Ta4CuAg3Al4 (P2/m)

This crystal was modelled from TaCuAl (Imma) by replacing 75% of the Cu by Ag in an ordered pattern.

Method
Structure relaxed by r2SCAN in a DFT program. Relaxed separately: the hybrid HSEsol and PBEsol.

Computing times, on virtual CPUs of a shared Intel Xeon server
Method | k-points | One run
r2SCAN | 6×6×5 | 3 min on 2 CPUs
PBEsol | 6×6×5 | 4.3 min on 1 CPU
HSEsol | 6×6×5 | 3.1 min on 12 CPUs
One run is the wall time to compute the 12-atom cell from scratch, at fixed geometry with those k-points, plus any analysis of its bands, orbitals and charges, which differs between methods.

HSEsol tends to make a metal's bands too wide and its moments too large, so a GGA is often nearer to measurement. HSEsol is HSE06's screened hybrid on PBEsol in place of PBE. The density of states is a broadened average over interpolated bands, and can be 20% or more from the value at the Fermi level itself.

Structure
The crystal is monoclinic (P2/m). Its primitive cell in POSCAR format:
Ta4CuAg3Al4
1.0
-5.1187 0 -0.0259
0 -5.1875 0
0.0365 0 7.1294
Al Ag Cu Ta
4 3 1 4
Direct
0.0093 0.4979 0.006
0.4907 0.0021 0.494
0.0093 0.0021 0.006
0.4907 0.4979 0.494
0.75 0.25 0.25
0.25 0.75 0.75
0.75 0.75 0.75
0.25 0.25 0.25
0.4958 0.75 0.1332
0.0034 0.25 0.6283
0.0042 0.75 0.3668
0.4966 0.25 0.8717

Properties
Property | Method and value
Formation energy (eV/atom) | r2SCAN gives −0.080, PBEsol gives −0.082
Volume per atom (Å³) | r2SCAN gives 15.78, HSEsol gives 15.50, PBEsol gives 15.56
Bulk modulus (GPa) | PBEsol gives 173
Density of states within 0.4 eV of E_F (states/eV per atom) | r2SCAN gives 0.51, HSEsol gives 0.39, PBEsol gives 0.56
Shear modulus (GPa) | PBEsol gives 96
Debye temperature from elasticity (K) | PBEsol gives 394

It has no band gap in r2SCAN, and the states at the Fermi level are mainly Ta d. It has none in HSEsol either. The force field EAM disagrees on the volume per atom, giving 16.89 Å³.

Stability
At 0 K, r2SCAN finds no imaginary vibration at the zone centre. Its r2SCAN energy of mixing from TaCuAl and TaAgAl in the Imma structure is +6 meV/atom.